Crystal record: Zr2HgAl (P4/mmm)

This crystal was built from Zr2ZnAl (P4/mmm) by replacing Zn by Hg.

How was it computed?
The geometry is from PBEsol (VASP, 500 eV cutoff) under symmetry constraints. Values from the hybrid HSE06 (VASP), the machine-learned potential SevenNet-l3i5 and r2SCAN (VASP) follow a separate relaxation.

Computing times, on virtual CPUs of a shared Intel Xeon server
Method | k-points | One run
PBEsol (VASP) | 13×13×5 | 52 s on 1 CPU
r2SCAN (VASP) | 13×13×5 | 2.4 min on 2 CPUs
HSE06 (VASP) | 10×10×4 | 8.7 min on 16 CPUs
SevenNet-l3i5 | n/a | under 1 s on 1 CPU
One run is the wall time to compute the 4-atom cell from scratch, at fixed geometry with those k-points, plus any analysis of its bands, orbitals and charges, which differs between methods. HSE06 (VASP) takes its exact exchange from every second k-point along each axis.

The Fermi velocity is from interpolated bands, which at times puts it 10 to 20% too low. HSE06 tends to make a metal's bands too wide and its moments too large, so a GGA is often nearer to measurement. The density of states is a broadened average over interpolated bands, and can be 20% or more from the value at the Fermi level itself.

Where are the atoms?
The crystal is tetragonal (P4/mmm). Its primitive cell in fractional coordinates:
a, b, c = 3.028, 3.028, 8.536 Å; α, β, γ = 90°, 90°, 90°
Al 0.5 0.5 0.5
Hg 0.5 0.5 0
Zr 0 0 0.264
Zr 0 0 0.736

What is known of its stability?
At 0 K, PBEsol finds no imaginary vibration at the zone centre, though SevenNet-l3i5 finds it unstable, with imaginary vibration in a supercell of 64 atoms (down to 38i cm⁻¹).

What does the calculation predict?
Property | Method and value
Formation energy (eV/atom) | PBEsol gives −0.408, HSE06 gives −0.407, SevenNet-l3i5 gives −0.422
Volume per atom (Å³) | PBEsol gives 19.56, HSE06 gives 20.03, SevenNet-l3i5 gives 20.47, r2SCAN gives 20.11
Bulk modulus (GPa) | PBEsol gives 114, SevenNet-l3i5 gives 106, r2SCAN gives 109
Density of states at E_F (states/eV per atom) | PBEsol gives 0.72, HSE06 gives 0.48, r2SCAN gives 0.69
Shear modulus (GPa) | PBEsol gives 48, SevenNet-l3i5 gives 31, r2SCAN gives 46
Debye temperature from elasticity (K) | PBEsol gives 289, SevenNet-l3i5 gives 236, r2SCAN gives 285
Highest phonon at Γ (cm⁻¹) | PBEsol gives 307, SevenNet-l3i5 gives 316
Mean Fermi velocity (10⁵ m/s) | PBEsol gives 4.0, HSE06 gives 6.3, r2SCAN gives 4.2

It has no band gap in PBEsol, and the states at the Fermi level are mainly Zr d. It has none in HSE06 either.